Crystal record: SnC14Si (R3m)

SnC14Si was derived from SnGe14Si (R3m; itself made from Ge by substitution) by replacing Ge by C.

Structure relaxed by r2SCAN in the program VASP. Relaxed separately: the machine-learned potential PET-MAD-S 1.6.

Computing times, on virtual CPUs of a shared AMD EPYC server
Method | k-points | One run
r2SCAN (VASP) | 12×12×12 | 8.3 min on 8 CPUs
PET-MAD-S 1.6 | n/a | under 1 s on 1 CPU
One run is the wall time to compute the 16-atom cell from scratch, at fixed geometry with those k-points, plus any analysis of its bands, orbitals and charges, which differs between methods.

An atom moved by 1.1 Å as the cell relaxed, so its bonds may not be those that it was built with. A machine-learned potential finds that this structure, once disturbed, distorts and gains at least 227 meV per atom. The formation energy's elemental references include diamond-cubic C. The density of states is a broadened average over interpolated bands, and can be 20% or more from the value at the Fermi level itself.

Formation energy (eV/atom): r2SCAN gives 0.630, PET-MAD-S 1.6 gives 0.632
Volume per atom (Å³): r2SCAN gives 7.42, PET-MAD-S 1.6 gives 7.44
Density of states within 0.4 eV of E_F (states/eV per atom): r2SCAN gives 0.08

It has no band gap in r2SCAN.

At 0 K, PET-MAD-S 1.6 finds it unstable against strain. In r2SCAN it is unstable against its elements.

The crystal is trigonal (R3m). Its primitive cell in POSCAR format:
SnC14Si
1.0
1.3225 2.2906 0
-1.3225 2.2906 0
0 -1.5271 19.5963
Si C Sn
1 14 1
Direct
0.9668 0.9668 0.9003
0.9991 0.9991 0.9972
0.3411 0.3411 0.0233
0.3673 0.3673 0.1019
0.7093 0.7093 0.1278
0.7357 0.7357 0.2072
0.0771 0.0771 0.2313
0.4898 0.4898 0.4695
0.515 0.515 0.545
0.8575 0.8575 0.5724
0.8836 0.8836 0.6508
0.2257 0.2257 0.677
0.2518 0.2518 0.7553
0.5939 0.5939 0.7817
0.6198 0.6198 0.8595
0.1166 0.1166 0.3498